Relaxed structures: K4BePAs

One point defect at a time was put into K4BePAs: P-on-Be antisite; Be-on-P antisite; As vacancy. The perfect cell has 28 atoms. Its lattice was held, and the atoms relaxed.

A neutral P-on-Be antisite in K4BePAs (R3m), 28-atom cell, spin-polarized, relaxed in PBE (VASP):
28
Lattice="-3.2696 8.5565 -5.6631 6.5392 8.5565 0 3.2696 -8.5565 -5.6631" pbc="T T T"
K 1.602 -0.925 -8.551
Be 4.888 0.034 -8.475
P 4.862 2.026 -8.451
K 4.893 5.288 -8.472
As 1.699 6.534 -8.529
K 1.612 3.2 -8.386
K 4.849 9.498 -8.401
K 3.326 -3.249 -5.757
K 6.629 -0.932 -5.675
P -0.029 2.059 -5.658
As 6.536 6.528 -5.731
K 3.275 11.748 -5.715
Be -0.007 0.067 -5.63
K 3.239 1.059 -5.614
K 6.454 3.196 -5.586
K 0.013 5.34 -5.587
K 3.259 7.415 -5.646
K 0.037 9.745 -5.649
As 3.228 15.111 -5.548
P 3.129 -6.57 -5.401
K 1.69 -1.49 -2.929
K 4.839 9.802 -2.898
Be 4.878 0.073 -2.815
P 4.898 2.064 -2.804
K 1.596 2.957 -2.77
K 4.839 5.358 -2.802
As 1.627 6.496 -2.817
P 0.358 0.142 -0.745

A neutral Be-on-P antisite in K4BePAs (R3m), 28-atom cell, spin-polarized, relaxed in PBE (VASP):
{"group": "R3m", "cell": {"a": 11.326, "c": 25.669}, "sites": [["As", "3a", 0, 0, 0.5828], ["As", "9b", 0.0007, 0.5004, 0.5787], ["Be", "3a", 0, 0, 0.4222], ["Be", "3a", 0, 0, 0.5016], ["Be", "9b", 0.1668, 0.3337, 0.8305], ["K", "3a", 0, 0, 0.1252], ["K", "3a", 0, 0, 0.2887], ["K", "3a", 0, 0, 0.7116], ["K", "3a", 0, 0, 0.8786], ["K", "9b", 0.0026, 0.5013, 0.2925], ["K", "9b", 0.0107, 0.5054, 0.7088], ["K", "9b", 0.1678, 0.3356, 0.2091], ["K", "9b", 0.1695, 0.339, 0.457], ["P", "9b", 0.1675, 0.3349, 0.7531]]}

A neutral As vacancy in K4BePAs (R3m), 28-atom cell, spin-polarized, relaxed in PBE (VASP):
{"group": "R3m", "cell": {"a": 11.326, "c": 25.669}, "sites": [["As", "9b", 0, 0.5, 0.0789], ["Be", "3a", 0, 0, 0.0057], ["Be", "9b", 0.1669, 0.3339, 0.3303], ["K", "3a", 0, 0, 0.21], ["K", "3a", 0, 0, 0.373], ["K", "3a", 0, 0, 0.6205], ["K", "3a", 0, 0, 0.7938], ["K", "9b", 0.0025, 0.5013, 0.3759], ["K", "9b", 0.1677, 0.3355, 0.9549], ["K", "9b", 0.1679, 0.3358, 0.5441], ["K", "9b", 0.1734, 0.3468, 0.1262], ["P", "3a", 0, 0, 0.9283], ["P", "9b", 0.0006, 0.5003, 0.9195]]}
